Relaxed structures: AuIn2Sb2

Films of AuIn2Sb2 with (001) faces were cut to different thicknesses. Each has the bulk's composition, and bare surfaces. Indices refer to the conventional cell of the ordered crystal (P2/c). The in-plane lattice was held at the bulk's, and all atoms relaxed.

The (001) surface of AuIn2Sb2 (P2/c), 5.7 Å film, relaxed in PBEsol (VASP):
10
Lattice="6.5556 0 0 0 6.5221 0 0 0 18.3472" pbc="T T F"
Sb 0.537 0.119 7.596
In 3.083 4.839 7.612
In 5.964 3.723 7.653
Au 1.798 2.445 8.009
Sb 4.194 1.059 8.142
Sb 0.303 5.463 10.205
Au 2.7 4.077 10.338
In 1.415 1.683 10.735
In 5.089 2.799 10.694
Sb 3.96 6.403 10.751

The (001) surface of AuIn2Sb2 (P2/c), 8.6 Å film, relaxed in PBEsol (VASP):
15
Lattice="6.5556 0 0 0 6.5221 0 0 0 21.1995" pbc="T T F"
Sb 0.424 0.108 7.046
Au 2.062 2.235 7.372
In 3.517 4.461 7.836
Sb 4.304 0.768 7.86
In 6.378 3.616 7.874
Sb 1.028 5.956 9.851
In 4.828 2.21 10.425
Au 3.025 4.198 10.6
In 1.222 2.21 10.774
Sb 5.023 5.956 11.348
Sb 1.746 0.768 13.339
In 6.228 3.616 13.325
In 2.533 4.461 13.363
Au 3.989 2.235 13.827
Sb 5.627 0.108 14.153

The (001) surface of AuIn2Sb2 (P2/c), 11.4 Å film, relaxed in PBEsol (VASP):
20
Lattice="6.5556 0 0 0 6.5221 0 0 0 24.0518" pbc="T T F"
Sb 6.494 0.479 6.761
Au 1.784 2.353 7.489
In 6.308 4.112 7.689
Sb 4.021 0.897 8.124
In 3.39 4.467 8.104
Sb 0.993 6.315 9.519
In 4.872 2.684 10.394
In 1.254 2.675 10.571
Au 3.028 4.739 10.966
Sb 5.386 6.09 11.445
Sb 2.218 0.432 12.607
Au 4.575 1.783 13.085
In 6.349 3.847 13.481
In 2.731 3.838 13.657
Sb 0.055 0.207 14.533
In 4.213 2.056 15.948
Sb 3.583 5.625 15.928
In 1.295 2.41 16.363
Au 5.819 4.169 16.562
Sb 1.11 6.043 17.29
